Relaxed structures: Rb2GeAs2

In Rb2GeAs2, one As atom in 12 was replaced by S or Sb. All runs used one cell of 30 atoms, in which the atoms and the lattice relaxed.

S substituting for As in Rb2GeAs2 (Ibam), 1 in 12, spin-polarized, relaxed in PBEsol (doubtful: it relaxed to a cell whose proportions differ from the given one's by over 8%):
30
Lattice="3.5992 6.8755 3.2774 3.6274 -6.8909 3.2784 7.2261 -0.014 -13.111" pbc="T T T"
Ge 7.18 -0.069 -11.479
Rb 9.614 -1.951 -9.858
S 8.511 1.288 -9.858
Ge 7.209 -0.078 -8.189
Rb 8.472 -4.959 -6.552
Rb 12.061 -2.161 -6.611
As 6.053 1.394 -6.569
Rb 9.647 1.95 -6.579
As 9.57 5.425 -6.555
As 8.483 -1.407 -6.547
As 13.23 1.374 -6.531
Ge 7.266 0.008 -4.928
Rb 6.054 -4.917 -3.269
As 6.023 -1.369 -3.298
As 8.471 1.38 -3.274
Rb 4.823 1.968 -3.269
Rb 9.659 -1.961 -3.245
Rb 8.397 4.878 -3.203
Ge 7.235 0.005 -1.643
As 4.825 -5.474 0.008
Rb 4.818 -1.959 -0.018
As 1.219 -1.375 -0.017
As 8.412 -1.391 0.015
As 6.024 1.402 -0.006
Rb 2.386 1.991 0.008
Rb 5.989 4.935 -0.001
Ge 7.212 0.015 1.648
As 5.979 -1.355 3.297
Rb 4.753 1.949 3.267
Ge 7.216 0.023 4.929

Sb substituting for As in Rb2GeAs2 (Ibam), 1 in 12, relaxed in HSE06:
30
Lattice="3.729 7.0318 3.3368 3.6695 -6.9998 3.3348 7.3981 0.0291 -13.3427" pbc="T T T"
Ge 7.4 0.036 -11.735
Rb 9.85 -1.993 -10.003
Sb 8.693 1.559 -9.988
Ge 7.371 0.011 -8.277
Rb 12.274 -1.787 -6.702
As 13.596 1.447 -6.713
As 9.955 5.71 -6.683
Rb 8.584 -4.99 -6.649
As 8.559 -1.38 -6.64
As 6.136 1.351 -6.62
Rb 9.84 2.054 -6.583
Ge 7.371 -0.008 -4.973
Rb 6.119 -5.004 -3.326
Rb 9.852 -2.019 -3.339
As 6.187 -1.375 -3.302
As 8.603 1.363 -3.333
Rb 4.95 2.015 -3.334
Rb 8.64 5.018 -3.311
Ge 7.404 0.005 -1.659
Rb 2.491 2.021 -0.085
As 4.894 -5.639 -0.025
Rb 4.938 -1.977 0.007
As 1.208 -1.357 -0.036
As 8.611 -1.356 0.003
As 6.203 1.387 -0.012
Rb 6.184 5.017 -0.003
Ge 7.406 0.021 1.656
As 6.201 -1.342 3.315
Rb 5.027 2.094 3.315
Ge 7.402 0.035 4.97

Sb substituting for As in Rb2GeAs2 (Ibam), 1 in 12, relaxed in PBEsol (doubtful: it relaxed to a cell whose proportions differ from the given one's by over 8%):
30
Lattice="3.6626 6.952 3.3108 3.6056 -6.9218 3.3103 7.2686 0.0294 -13.2424" pbc="T T T"
Ge 7.27 0.036 -11.644
Rb 9.683 -1.955 -9.927
Sb 8.549 1.586 -9.912
Ge 7.24 0.008 -8.217
Rb 12.053 -1.747 -6.654
As 13.35 1.473 -6.661
Rb 8.429 -4.946 -6.599
As 8.418 -1.406 -6.593
As 6.017 1.375 -6.571
As 9.766 5.603 -6.635
Rb 9.668 2.024 -6.533
Ge 7.241 -0.009 -4.937
Rb 6.014 -4.956 -3.303
Rb 9.685 -1.989 -3.316
As 6.067 -1.4 -3.278
As 8.464 1.385 -3.308
Rb 4.86 1.983 -3.309
Rb 8.484 4.967 -3.286
Ge 7.273 0.003 -1.647
Rb 2.449 1.991 -0.085
As 4.827 -5.541 -0.025
Rb 4.849 -1.951 0.007
As 1.195 -1.382 -0.035
As 8.471 -1.382 0.003
As 6.08 1.406 -0.012
Rb 6.08 4.966 -0.004
Ge 7.276 0.019 1.644
As 6.079 -1.365 3.292
Rb 4.945 2.065 3.291
Ge 7.274 0.035 4.934

Sb substituting for As in Rb2GeAs2 (Ibam), 1 in 12, relaxed in r2SCAN:
30
Lattice="3.7112 7.0318 3.328 3.6485 -6.9981 3.3263 7.3596 0.0313 -13.3085" pbc="T T T"
Ge 7.362 0.042 -11.705
Rb 9.804 -1.987 -9.974
Sb 8.656 1.576 -9.96
Ge 7.33 0.013 -8.255
Rb 12.206 -1.776 -6.687
As 13.521 1.464 -6.697
As 9.896 5.704 -6.667
Rb 8.531 -4.986 -6.632
As 8.519 -1.386 -6.624
As 6.094 1.359 -6.602
Rb 9.794 2.059 -6.556
Ge 7.33 -0.009 -4.96
Rb 6.088 -5.002 -3.322
Rb 9.807 -2.021 -3.333
As 6.146 -1.385 -3.294
As 8.563 1.369 -3.322
Rb 4.918 2.016 -3.324
Rb 8.591 5.015 -3.304
Ge 7.363 0.003 -1.655
Rb 2.483 2.026 -0.092
As 4.879 -5.633 -0.028
Rb 4.906 -1.981 0.009
As 1.207 -1.362 -0.035
As 8.571 -1.366 0.002
As 6.161 1.392 -0.012
Rb 6.16 5.012 -0.004
Ge 7.367 0.02 1.651
As 6.161 -1.347 3.308
Rb 5.009 2.105 3.305
Ge 7.365 0.039 4.957
